Crystal record: BaInAs (P3m1)

BaInAs was derived from SrInAs (P3m1; itself made from BaSi2 by substitution) by replacing Sr by Ba.

The geometry is from PBEsol (ABINIT, 22 Ha cutoff) under symmetry constraints. Single-point runs followed with G0W0@PBE (VASP) and r2SCAN (VASP). Values from the machine-learned potential SevenNet-0+D3(BJ) follow a separate relaxation.

Computing times, on virtual CPUs of a shared server
Method | k-points | One run
PBEsol (ABINIT) | 8×8×5 | 2.1 min on 4 CPUs
r2SCAN (VASP) | 8×8×5 | not given
HSE06@PBE (GPAW) | 4×4×3 | not given
G0W0@PBE (VASP) | 4×4×3 | not given
SevenNet-0+D3(BJ) | n/a | under 1 s on 1 CPU
One run is the wall time to compute the 3-atom cell from scratch, at fixed geometry with those k-points, plus any analysis of its bands, orbitals and charges, which differs between methods.

The G0W0@PBE k-mesh misses a band edge, which was reached by a step of 0.27 eV along the PBEsol bands.

Property | Method and value
Band gap (eV) | PBEsol gives 0.49, G0W0@PBE gives 0.91, r2SCAN gives 0.67
Formation energy (eV/atom) | PBEsol gives −0.710, SevenNet-0+D3(BJ) gives −0.735
Volume per atom (Å³) | PBEsol gives 31.94, SevenNet-0+D3(BJ) gives 31.93
Bulk modulus (GPa) | SevenNet-0+D3(BJ) gives 35
Harmonic-mean electron mass (m_e) | r2SCAN gives 0.451
Harmonic-mean hole mass (m_e) | r2SCAN gives 0.25
Shear modulus (GPa) | SevenNet-0+D3(BJ) gives 8
Highest TO phonon at Γ (cm⁻¹) | SevenNet-0+D3(BJ) gives 133

In PBEsol the gap is indirect; the valence edge is mainly As p and In s; the conduction edge is mainly Ba d and As p.

At 0 K, local-orbital PBE in the program SIESTA finds no imaginary vibration at the zone centre, though SevenNet-0+D3(BJ) finds a vibration that is very soft or unstable.

The crystal is trigonal (P3m1). Its primitive cell in POSCAR format:
BaInAs
1.0
4.4617 0 0
-2.2309 3.864 0
0 0 5.5585
As Ba In
1 1 1
Direct
0.6667 0.3333 0.3789
0.3333 0.6667 0.0299
0 0 0.5912